Relaxed structures: La12In3Ga

In La12In3Ga, one La atom in 24 (site 3 of 5) was replaced by Zr or Hf. All runs used one cell of 32 atoms, in which the atoms and the lattice relaxed.

La12In3Ga (P4/mmm), relaxed in r2SCAN:
{"group": "P4/mmm", "cell": {"a": 5.036, "c": 20.187}, "sites": [["Ga", "1d", 0.5, 0.5, 0.5], ["In", "1c", 0.5, 0.5, 0], ["In", "2h", 0.5, 0.5, 0.2531], ["La", "1a", 0, 0, 0], ["La", "1b", 0, 0, 0.5], ["La", "2g", 0, 0, 0.2547], ["La", "4i", 0, 0.5, 0.1268], ["La", "4i", 0, 0.5, 0.3805]]}

La12In3Ga (P4/mmm), relaxed in PBEsol:
{"group": "P4/mmm", "cell": {"a": 4.929, "c": 19.781}, "sites": [["Ga", "1d", 0.5, 0.5, 0.5], ["In", "1c", 0.5, 0.5, 0], ["In", "2h", 0.5, 0.5, 0.2531], ["La", "1a", 0, 0, 0], ["La", "1b", 0, 0, 0.5], ["La", "2g", 0, 0, 0.2542], ["La", "4i", 0, 0.5, 0.1267], ["La", "4i", 0, 0.5, 0.3803]]}

Zr substituting for La (site 3 of 5) in La12In3Ga (P4/mmm), 1 in 24, relaxed in r2SCAN:
{"group": "I4mm", "cell": {"a": 7.053, "c": 40.511}, "sites": [["Ga", "4b", 0, 0.5, 0.2499], ["In", "4b", 0, 0.5, 0.0004], ["In", "4b", 0, 0.5, 0.1266], ["In", "4b", 0, 0.5, 0.3736], ["La", "2a", 0, 0, 0.253], ["La", "2a", 0, 0, 0.3731], ["La", "2a", 0, 0, 0.506], ["La", "2a", 0, 0, 0.626], ["La", "2a", 0, 0, 0.7461], ["La", "2a", 0, 0, 0.8718], ["La", "2a", 0, 0, 0.9974], ["La", "8c", 0.2321, 0.2321, 0.0654], ["La", "8c", 0.2346, 0.2346, 0.188], ["La", "8c", 0.249, 0.249, 0.437], ["La", "8c", 0.2491, 0.2491, 0.8093], ["Zr", "2a", 0, 0, 0.1269]]}

Zr substituting for La (site 3 of 5) in La12In3Ga (P4/mmm), 1 in 24, relaxed in PBEsol:
{"group": "I4mm", "cell": {"a": 6.913, "c": 39.62}, "sites": [["Ga", "4b", 0, 0.5, 0.2495], ["In", "4b", 0, 0.5, 0.0007], ["In", "4b", 0, 0.5, 0.1266], ["In", "4b", 0, 0.5, 0.3735], ["La", "2a", 0, 0, 0.2523], ["La", "2a", 0, 0, 0.3725], ["La", "2a", 0, 0, 0.5053], ["La", "2a", 0, 0, 0.6262], ["La", "2a", 0, 0, 0.7456], ["La", "2a", 0, 0, 0.8732], ["La", "2a", 0, 0, 0.9975], ["La", "8c", 0.235, 0.235, 0.0653], ["La", "8c", 0.2378, 0.2378, 0.1882], ["La", "8c", 0.2477, 0.2477, 0.8093], ["La", "8c", 0.2478, 0.2478, 0.4371], ["Zr", "2a", 0, 0, 0.127]]}

Hf substituting for La (site 3 of 5) in La12In3Ga (P4/mmm), 1 in 24, relaxed in r2SCAN:
{"group": "I4mm", "cell": {"a": 7.052, "c": 40.481}, "sites": [["Ga", "4b", 0, 0.5, 0.2498], ["Hf", "2a", 0, 0, 0.1268], ["In", "4b", 0, 0.5, 0.0006], ["In", "4b", 0, 0.5, 0.1266], ["In", "4b", 0, 0.5, 0.3736], ["La", "2a", 0, 0, 0.253], ["La", "2a", 0, 0, 0.3729], ["La", "2a", 0, 0, 0.5061], ["La", "2a", 0, 0, 0.626], ["La", "2a", 0, 0, 0.7458], ["La", "2a", 0, 0, 0.872], ["La", "2a", 0, 0, 0.9976], ["La", "8c", 0.2317, 0.2317, 0.0656], ["La", "8c", 0.2334, 0.2334, 0.1878], ["La", "8c", 0.2488, 0.2488, 0.437], ["La", "8c", 0.2489, 0.2489, 0.8092]]}

Hf substituting for La (site 3 of 5) in La12In3Ga (P4/mmm), 1 in 24, relaxed in PBEsol:
{"group": "I4mm", "cell": {"a": 6.915, "c": 39.573}, "sites": [["Ga", "4b", 0, 0.5, 0.2495], ["Hf", "2a", 0, 0, 0.1269], ["In", "4b", 0, 0.5, 0.0008], ["In", "4b", 0, 0.5, 0.1266], ["In", "4b", 0, 0.5, 0.3735], ["La", "2a", 0, 0, 0.2524], ["La", "2a", 0, 0, 0.3726], ["La", "2a", 0, 0, 0.5052], ["La", "2a", 0, 0, 0.6264], ["La", "2a", 0, 0, 0.7453], ["La", "2a", 0, 0, 0.8732], ["La", "2a", 0, 0, 0.9978], ["La", "8c", 0.2346, 0.2346, 0.0654], ["La", "8c", 0.2365, 0.2365, 0.188], ["La", "8c", 0.2475, 0.2475, 0.8093], ["La", "8c", 0.2482, 0.2482, 0.4371]]}
